Relaxed structures: ZrSnSe4

In ZrSnSe4, one Se atom in 16 (next to 2 Sn and 1 Zr) was replaced by P, Sb or Bi. All runs used one cell of 24 atoms, in which the atoms and the lattice relaxed.

P substituting for Se (next to 2 Sn and 1 Zr) in ZrSnSe4 (P2/m), 1 in 16, relaxed in PBE+D3(BJ) (VASP):
24
Lattice="-5.7206 0 6.579 6.0452 0 6.8837 5.8829 7.5482 0.1523" pbc="T T T"
Se 4.38 5.681 1.27
Se 1.718 0 2.217
Se 1.539 3.925 2.264
Sn 0.195 1.89 3.414
Sn 6.078 5.658 3.567
Se -1.369 0 4.513
Se 4.407 3.849 4.714
Se 1.795 1.885 5.655
Se 1.744 5.659 5.67
Se 7.677 5.663 5.807
Zr -5.655 0 6.571
Zr 0.18 3.848 6.682
Zr 0.234 0 6.791
Zr 6.062 3.701 6.834
Se -1.464 1.896 7.702
Se 4.419 5.652 7.854
Se 4.542 1.867 8.001
Se 1.756 0 8.939
Se 1.701 3.623 8.996
Sn -0.041 1.828 9.996
Sn 5.842 5.72 10.149
P -1.254 0 11.319
Se 4.569 3.699 11.445
Se 1.906 1.889 12.401

Sb substituting for Se (next to 2 Sn and 1 Zr) in ZrSnSe4 (P2/m), 1 in 16, relaxed in PBE+D3(BJ) (VASP):
24
Lattice="-5.7025 0 6.7783 5.944 0 7.0143 5.8232 7.5802 0.118" pbc="T T T"
Zr 0.257 0 0.309
Se 4.375 5.724 1.307
Se 1.541 3.878 2.254
Se 1.845 0 2.399
Sn 0.174 1.913 3.537
Sn 5.997 5.668 3.655
Se -1.37 0 4.626
Se 4.344 3.9 4.83
Sb 4.123 0 5.045
Se 1.536 5.772 5.659
Se 1.777 1.873 5.793
Se 7.601 5.707 5.911
Zr 0.141 3.902 6.844
Zr 0.132 0 6.954
Zr 5.964 3.678 6.962
Se -1.489 1.937 7.798
Se 4.334 5.644 7.916
Se 4.495 1.856 8.203
Se 1.66 0 9.081
Se 1.662 3.702 9.15
Sn -0.078 1.911 10.132
Sn 5.745 5.67 10.25
Se 4.465 3.681 11.726
Se 1.656 1.808 12.556

Bi substituting for Se (next to 2 Sn and 1 Zr) in ZrSnSe4 (P2/m), 1 in 16, relaxed in PBE+D3(BJ) (VASP):
24
Lattice="-5.8561 0 6.9025 5.9035 0 6.9729 5.8798 7.5383 0.0352" pbc="T T T"
Se 4.438 5.734 1.203
Se 1.504 3.836 2.253
Se 1.859 0 2.505
Sn 0.095 1.934 3.585
Sn 5.975 5.605 3.62
Se -1.453 0 4.638
Se 4.291 3.831 4.758
Bi 4.039 0 5.031
Se 1.464 5.741 5.712
Se 1.658 1.897 5.852
Se 7.538 5.642 5.887
Zr 5.881 3.669 6.886
Zr 0.001 3.87 6.851
Zr -0.007 0 6.989
Zr -5.491 0 7.285
Se -1.612 1.919 7.848
Se 4.268 5.619 7.883
Se 4.461 1.804 8.14
Se 1.609 0 9.056
Se 1.528 3.703 9.191
Sn -0.133 1.861 10.164
Sn 5.747 5.678 10.2
Se 4.315 3.707 11.696
Se 1.488 1.797 12.65
